Relaxed structures: KIn4

Films of KIn4 with (100) faces were cut to different thicknesses. Each has the bulk's composition, and bare surfaces. The in-plane lattice was held at the bulk's, and all atoms relaxed.

KIn4 (I4/mmm), relaxed in PBE (Quantum ESPRESSO):
{"group": "I4/mmm", "cell": {"a": 4.942, "c": 12.945}, "sites": [["In", "4d", 0, 0.5, 0.25], ["In", "4e", 0, 0, 0.3876], ["K", "2a", 0, 0, 0]]}

The (100) surface of KIn4 (I4/mmm), 4.9 Å film, relaxed in PBE (Quantum ESPRESSO):
10
Lattice="12.9448 0 0 0 4.9415 0 0 0 15.4736" pbc="T T F"
In 1.456 2.471 6.486
K 6.472 2.471 6.474
In 11.489 2.471 6.486
In 3.187 0 6.569
In 9.758 0 6.569
In 3.286 2.471 8.904
In 9.659 2.471 8.904
K 0 0 9
In 5.016 0 8.988
In 7.929 0 8.988

The (100) surface of KIn4 (I4/mmm), 7.4 Å film, relaxed in PBE (Quantum ESPRESSO):
15
Lattice="12.9448 0 0 0 4.9415 0 0 0 17.9473" pbc="T T F"
In 1.48 2.471 6.268
In 11.465 2.471 6.268
In 3.14 0 6.482
In 9.805 0 6.482
K 6.472 2.471 6.541
K 0 0 8.974
In 4.948 0 8.974
In 7.997 0 8.974
In 3.076 2.471 8.974
In 9.868 2.471 8.974
K 6.472 2.471 11.407
In 3.14 0 11.465
In 9.805 0 11.465
In 1.48 2.471 11.679
In 11.465 2.471 11.679

The (100) surface of KIn4 (I4/mmm), 9.9 Å film, relaxed in PBE (Quantum ESPRESSO):
20
Lattice="12.9448 0 0 0 4.9415 0 0 0 20.4209" pbc="T T F"
In 3.107 0 6.448
In 9.838 0 6.448
In 1.468 2.471 6.391
K 6.472 2.471 6.415
In 11.476 2.471 6.391
In 4.979 0 8.769
In 7.966 0 8.769
In 3.121 2.471 8.998
In 9.824 2.471 8.998
K 0 0 9.098
K 6.472 2.471 11.323
In 3.352 0 11.423
In 9.593 0 11.423
In 1.493 2.471 11.652
In 11.451 2.471 11.652
K 0 0 14.006
In 5.004 0 14.03
In 7.941 0 14.03
In 3.365 2.471 13.973
In 9.58 2.471 13.973
